Crystal record: Zn3SiO5 (P4/nmm)

Zn3SiO5 was derived from Cd3SiO5 (P4/nmm) by replacing Cd by Zn.

VASP relaxed the cell in PBE, with PBE PAW potentials (O, Si, Zn), a 520 eV cutoff, Gaussian smearing of 0.02 eV. That geometry also served for the hybrid HSE06@PBE (GPAW). A copy was also relaxed with the machine-learned potential MACE-MPA-0.

Computing times, on virtual CPUs of a shared server
Method | k-points | One run
PBE (VASP) | 3×3×4 | not given
mBJ (VASP) | 3×3×4 | not given
HSE06@PBE (GPAW) | 2×2×2 | 5.8 min on 4 CPUs
MACE-MPA-0 | n/a | under 1 s on 1 CPU
One run is the wall time to compute the 18-atom cell from scratch, at fixed geometry with those k-points, plus any analysis of its bands, orbitals and charges, which differs between methods.

A machine-learned potential finds that this structure, once disturbed, distorts and gains at least 15 meV per atom.

The crystal is tetragonal (P4/nmm). Its primitive cell in extended XYZ format, in Å:
18
Lattice="6.4657 0 0 0 6.4657 0 0 0 4.7367" pbc="T T T"
O 0 3.233 1.685
O 3.233 0 3.052
O 1.947 3.233 3.71
O 4.518 3.233 3.71
O 0 1.285 3.71
O 0 5.18 3.71
O 3.233 1.947 1.027
O 1.285 0 1.027
O 3.233 4.518 1.027
O 5.18 0 1.027
Si 0 0 0
Si 3.233 3.233 0
Zn 0 3.233 4.508
Zn 3.233 0 0.228
Zn 1.616 1.616 2.368
Zn 1.616 4.849 2.368
Zn 4.849 1.616 2.368
Zn 4.849 4.849 2.368

Si has 4 O at 1.65 Å.

At 0 K, MACE-MPA-0 finds it unstable, with imaginary vibration at the zone centre (down to 145i cm⁻¹).

Property | Method and value
Band gap (eV) | PBE gives 1.74, HSE06@PBE gives 3.43
Formation energy (eV/atom) | PBE gives −1.799, MACE-MPA-0 gives −1.940
Volume per atom (Å³) | PBE gives 11.00, MACE-MPA-0 gives 11.01
Bulk modulus (GPa) | MACE-MPA-0 gives 147
Harmonic-mean electron mass (m_e) | PBE gives 0.275

In PBE the gap is direct; the valence edge is mainly O p and Zn d; the conduction edge is mainly Zn s and O s.